Relaxed structures: LuSc2N3

Films of LuSc2N3 with (010) faces were cut to different thicknesses. Each has the bulk's composition, and bare surfaces. The in-plane lattice was held at the bulk's, and all atoms relaxed.

The (010) surface of LuSc2N3 (Immm), 4.6 Å film, relaxed in PBE (VASP):
12
Lattice="9.766 0 0 0 3.254 0 0 0 15.3078" pbc="T T F"
Lu 0 1.628 6.452
N 1.687 0.001 6.552
N 4.883 0.001 6.626
N 8.079 0.001 6.552
Sc 3.285 1.628 6.622
Sc 6.481 1.628 6.622
Sc 1.598 0.001 8.686
Sc 8.168 0.001 8.686
N 0 1.628 8.681
N 3.196 1.628 8.756
N 6.57 1.628 8.756
Lu 4.883 0.001 8.856

The (010) surface of LuSc2N3 (Immm), 6.9 Å film, relaxed in PBE (VASP):
18
Lattice="9.766 0 0 0 3.254 0 0 0 17.6156" pbc="T T F"
N 4.883 0 6.534
Lu 0 1.628 6.533
N 1.688 0 6.574
N 8.078 0 6.574
Sc 3.266 1.628 6.587
Sc 6.5 1.628 6.587
Sc 1.634 0.001 8.808
Lu 4.883 0.001 8.808
Sc 8.132 0.001 8.808
N 0 1.628 8.808
N 3.214 1.628 8.808
N 6.552 1.628 8.808
N 1.688 0.001 11.042
N 8.078 0.001 11.042
Sc 3.266 1.627 11.029
Sc 6.5 1.627 11.029
N 4.883 0.001 11.082
Lu 0 1.628 11.082

The (010) surface of LuSc2N3 (Immm), 9.2 Å film, relaxed in PBE (VASP):
24
Lattice="9.766 0 0 0 3.254 0 0 0 19.9234" pbc="T T F"
Lu 0 1.63 6.505
Sc 3.277 1.644 6.599
Sc 6.489 1.644 6.599
N 1.69 3.236 6.572
N 4.883 3.229 6.559
N 8.076 3.236 6.572
Lu 4.883 0.003 8.85
N 0 1.638 8.759
N 3.21 1.638 8.807
N 6.556 1.638 8.807
Sc 1.64 3.249 8.782
Sc 8.126 3.249 8.782
Lu 0 1.626 11.073
Sc 3.243 1.634 11.142
Sc 6.523 1.634 11.142
N 1.673 3.244 11.117
N 8.093 3.244 11.117
N 4.883 3.245 11.165
Sc 1.606 3.238 13.324
Sc 8.16 3.238 13.324
N 3.193 1.647 13.352
N 6.573 1.647 13.352
N 0 1.653 13.365
Lu 4.883 3.253 13.418
